Relaxed structures: FeCu2Al4

Films of FeCu2Al4 with (101) faces were cut to different thicknesses. Each has the bulk's composition, and bare surfaces. Indices refer to the conventional cell of the ordered crystal (I4/mmm). The in-plane lattice was held at the bulk's, and all atoms relaxed.

The (101) surface of FeCu2Al4 (I4/mmm), 3.8 Å film, relaxed in r2SCAN:
7
Lattice="6.5029 -0.0096 0 -1.2589 3.8552 0 0 0 15.9579" pbc="T T F"
Al 4.537 3.615 6.671
Cu 3.645 1.19 6.867
Al 1.815 2.726 7.566
Fe 1.253 0.409 7.979
Al -0.569 1.947 8.392
Cu 4.105 3.474 9.091
Al 3.212 1.049 9.287

The (101) surface of FeCu2Al4 (I4/mmm), 3.8 Å film, relaxed in PBEsol:
7
Lattice="6.5044 -0.0042 0 -1.2561 3.8464 0 0 0 15.9579" pbc="T T F"
Al 4.541 3.611 6.685
Cu 3.634 1.187 6.854
Al 1.798 2.715 7.506
Fe 1.253 0.409 7.979
Al -0.548 1.949 8.452
Cu 4.121 3.474 9.104
Al 3.214 1.049 9.273

The (101) surface of FeCu2Al4 (I4/mmm), 3.8 Å film, relaxed in r2SCAN+rVV10:
7
Lattice="6.4905 -0.009 0 -1.2562 3.8468 0 0 0 15.9579" pbc="T T F"
Al 4.539 3.611 6.661
Cu 3.647 1.191 6.882
Al 1.811 2.72 7.556
Fe 1.25 0.408 7.979
Al -0.567 1.943 8.402
Cu 4.088 3.464 9.076
Al 3.196 1.044 9.297

The (101) surface of FeCu2Al4 (I4/mmm), 7.6 Å film, relaxed in r2SCAN:
14
Lattice="6.5029 -0.0096 0 -1.2589 3.8552 0 0 0 19.779" pbc="T T F"
Al 4.584 3.63 6.619
Cu 3.748 1.224 7.198
Al 1.83 2.731 7.374
Fe 1.274 0.416 7.892
Al -0.544 1.955 8.305
Cu 3.964 3.428 9.015
Al 3.032 0.99 9.522
Al 0.726 0.237 10.256
Cu 5.038 1.645 10.764
Al 3.043 3.127 11.473
Fe 2.485 0.811 11.887
Al 0.669 2.352 12.405
Cu 0.01 0.003 12.581
Al 4.418 1.443 13.16

The (101) surface of FeCu2Al4 (I4/mmm), 7.6 Å film, relaxed in PBEsol:
14
Lattice="6.5044 -0.0042 0 -1.2561 3.8464 0 0 0 19.779" pbc="T T F"
Al 4.606 3.633 6.614
Cu 3.759 1.228 7.198
Al 1.827 2.725 7.354
Fe 1.282 0.419 7.898
Al -0.535 1.954 8.329
Cu 3.969 3.425 9.012
Al 3.034 0.991 9.517
Al 0.726 0.237 10.262
Cu 5.039 1.646 10.767
Al 3.039 3.121 11.45
Fe 2.478 0.809 11.881
Al 0.677 2.349 12.425
Cu 0.001 0 12.581
Al 4.402 1.438 13.165

The (101) surface of FeCu2Al4 (I4/mmm), 7.6 Å film, relaxed in r2SCAN+rVV10:
14
Lattice="6.4905 -0.009 0 -1.2562 3.8468 0 0 0 19.779" pbc="T T F"
Al 4.583 3.625 6.616
Cu 3.746 1.223 7.205
Al 1.826 2.725 7.367
Fe 1.274 0.416 7.896
Al -0.541 1.952 8.316
Cu 3.956 3.42 9.01
Al 3.028 0.989 9.523
Al 0.723 0.236 10.256
Cu 5.03 1.643 10.769
Al 3.036 3.12 11.463
Fe 2.477 0.809 11.883
Al 0.669 2.347 12.412
Cu 0.005 0.002 12.574
Al 4.403 1.438 13.163

The (101) surface of FeCu2Al4 (I4/mmm), 11.5 Å film, relaxed in r2SCAN:
21
Lattice="6.5029 -0.0096 0 -1.2589 3.8552 0 0 0 23.6" pbc="T T F"
Al 4.56 3.622 6.608
Cu 3.735 1.22 7.158
Al 1.805 2.723 7.375
Fe 1.25 0.408 7.904
Al -0.565 1.949 8.317
Cu 3.968 3.429 9.008
Al 3.04 0.993 9.469
Al 0.702 0.229 10.28
Cu 5.01 1.636 10.889
Al 3.069 3.135 11.418
Fe 2.505 0.818 11.8
Al 0.683 2.356 12.182
Cu 0.001 0 12.711
Al 4.308 1.407 13.32
Al 1.97 0.643 14.131
Cu -0.216 2.063 14.592
Al 4.317 3.543 15.283
Fe 3.761 1.228 15.696
Al 1.947 2.769 16.225
Cu 1.276 0.417 16.442
Al 5.695 1.86 16.992

The (101) surface of FeCu2Al4 (I4/mmm), 11.5 Å film, relaxed in PBEsol:
21
Lattice="6.5044 -0.0042 0 -1.2561 3.8464 0 0 0 23.6" pbc="T T F"
Al 4.583 3.625 6.608
Cu 3.751 1.225 7.167
Al 1.807 2.718 7.365
Fe 1.26 0.412 7.913
Al -0.553 1.948 8.345
Cu 3.973 3.426 9.009
Al 3.044 0.994 9.469
Al 0.703 0.229 10.284
Cu 5.011 1.636 10.89
Al 3.074 3.132 11.418
Fe 2.507 0.819 11.8
Al 0.683 2.351 12.182
Cu 0.002 0.001 12.71
Al 4.311 1.408 13.316
Al 1.969 0.643 14.131
Cu -0.216 2.058 14.591
Al 4.311 3.536 15.255
Fe 3.753 1.226 15.687
Al 1.95 2.765 16.235
Cu 1.263 0.412 16.433
Al 5.678 1.854 16.992

The (101) surface of FeCu2Al4 (I4/mmm), 11.5 Å film, relaxed in r2SCAN+rVV10:
21
Lattice="6.4905 -0.009 0 -1.2562 3.8468 0 0 0 23.6" pbc="T T F"
Al 4.558 3.617 6.61
Cu 3.733 1.219 7.17
Al 1.801 2.717 7.374
Fe 1.25 0.408 7.912
Al -0.562 1.945 8.332
Cu 3.958 3.421 9.008
Al 3.034 0.991 9.473
Al 0.698 0.228 10.284
Cu 5.001 1.633 10.889
Al 3.065 3.129 11.418
Fe 2.501 0.817 11.8
Al 0.681 2.351 12.182
Cu 0 0 12.711
Al 4.303 1.405 13.316
Al 1.967 0.642 14.127
Cu -0.213 2.059 14.592
Al 4.307 3.535 15.268
Fe 3.752 1.225 15.688
Al 1.944 2.763 16.226
Cu 1.269 0.414 16.43
Al 5.677 1.854 16.99
